Relaxed structures: ZnSnN2

Films of ZnSnN2 with (100) faces were cut to different thicknesses. Each has the bulk's composition, and bare surfaces. Indices refer to the conventional cell of the ordered crystal (Pca21). On the hexagonal axes of the simpler crystal in which Sn and Zn aren't told apart, (100) is of the type {10-10}. The in-plane lattice was held at the bulk's, and all atoms relaxed.

The (100) surface of ZnSnN2 (Pca21), 5.9 Å film, relaxed in PBE:
16
Lattice="6.87 0 0 0 5.5523 0 0 0 17.0474" pbc="T T F"
N 4.243 2.05 6.59
N 0.883 2.133 6.624
Sn 0.966 0.134 6.816
Zn 4.231 0.181 6.971
Sn 5.939 2.777 7.338
Zn 2.635 2.831 7.365
N 2.615 4.811 7.528
N 6.021 4.89 7.532
N 2.615 2.035 9.52
N 6.021 2.114 9.515
Sn 5.939 0.001 9.709
Zn 2.635 0.054 9.682
Zn 4.231 2.957 10.077
Sn 0.966 2.91 10.232
N 0.883 4.909 10.423
N 4.243 4.826 10.458

The (100) surface of ZnSnN2 (Pca21), 8.9 Å film, relaxed in PBE:
24
Lattice="6.87 0 0 0 5.5523 0 0 0 19.9975" pbc="T T F"
N 4.252 2.078 6.558
N 0.905 2.148 6.67
Sn 0.985 0.147 6.784
Zn 4.229 0.208 6.923
Sn 5.936 2.76 7.382
Zn 2.675 2.812 7.495
N 2.627 4.822 7.55
N 6.035 4.889 7.545
Zn 2.65 0.061 9.542
N 2.642 2.084 9.497
N 6.019 2.136 9.509
Sn 5.92 0.012 9.621
Sn 0.964 2.788 10.377
Zn 4.234 2.837 10.456
N 0.864 4.913 10.489
N 4.241 4.86 10.5
N 4.257 2.046 12.448
Zn 4.209 0.036 12.502
N 0.848 2.113 12.452
Sn 0.947 5.536 12.616
Zn 2.655 2.984 13.074
Sn 5.899 2.924 13.214
N 5.978 4.924 13.328
N 2.631 4.854 13.439

The (100) surface of ZnSnN2 (Pca21), 11.8 Å film, relaxed in PBE:
32
Lattice="6.87 0 0 0 5.5523 0 0 0 22.9475" pbc="T T F"
N 4.249 2.086 6.557
N 0.9 2.154 6.671
Sn 0.98 0.154 6.775
Zn 4.22 0.217 6.916
Sn 5.93 2.76 7.393
Zn 2.672 2.813 7.51
N 2.62 4.827 7.552
N 6.031 4.893 7.553
Zn 2.656 0.076 9.523
N 2.633 2.094 9.491
N 6.013 2.144 9.517
Sn 5.907 0.025 9.607
Sn 0.963 2.771 10.401
Zn 4.208 2.829 10.52
N 0.847 4.903 10.502
N 4.239 4.864 10.505
Zn 4.208 0.053 12.428
N 0.847 2.127 12.446
N 4.239 2.088 12.442
Sn 0.963 5.547 12.547
Sn 5.907 2.801 13.34
Zn 2.656 2.852 13.425
N 6.013 4.92 13.431
N 2.633 4.87 13.456
Zn 2.672 0.037 15.438
N 2.62 2.051 15.396
N 6.031 2.116 15.395
Sn 5.93 5.537 15.554
Zn 4.22 2.993 16.032
Sn 0.98 2.93 16.173
N 0.9 4.93 16.277
N 4.249 4.862 16.391

The (100) surface of ZnSnN2 (Pca21), 14.8 Å film, relaxed in PBE:
40
Lattice="6.87 0 0 0 5.5523 0 0 0 25.8976" pbc="T T F"
N 4.257 2.09 6.559
N 0.909 2.157 6.669
Sn 0.988 0.157 6.771
Zn 4.227 0.22 6.916
Sn 5.939 2.763 7.393
Zn 2.679 2.815 7.513
N 2.627 4.831 7.554
N 6.04 4.895 7.555
Zn 2.665 0.081 9.518
N 2.637 2.099 9.492
N 6.023 2.148 9.515
Sn 5.913 0.031 9.605
Sn 0.969 2.77 10.41
Zn 4.215 2.83 10.526
N 0.851 4.904 10.509
N 4.247 4.867 10.506
Zn 4.2 0.068 12.411
N 4.247 2.098 12.436
Sn 0.977 0.006 12.538
N 0.851 2.131 12.452
Sn 5.907 2.782 13.36
N 6.032 4.907 13.445
Zn 2.684 2.844 13.487
N 2.637 4.874 13.462
Zn 2.668 0.054 15.372
N 2.637 2.091 15.392
N 6.033 2.128 15.389
Sn 5.915 5.546 15.487
Sn 0.97 2.807 16.292
Zn 4.218 2.857 16.379
N 0.861 4.924 16.383
N 4.246 4.875 16.405
N 0.844 2.119 18.343
N 4.257 2.055 18.343
Zn 4.204 0.039 18.385
Sn 0.944 5.539 18.504
Zn 2.656 2.996 18.982
Sn 5.896 2.933 19.126
N 5.975 4.933 19.228
N 2.627 4.866 19.339
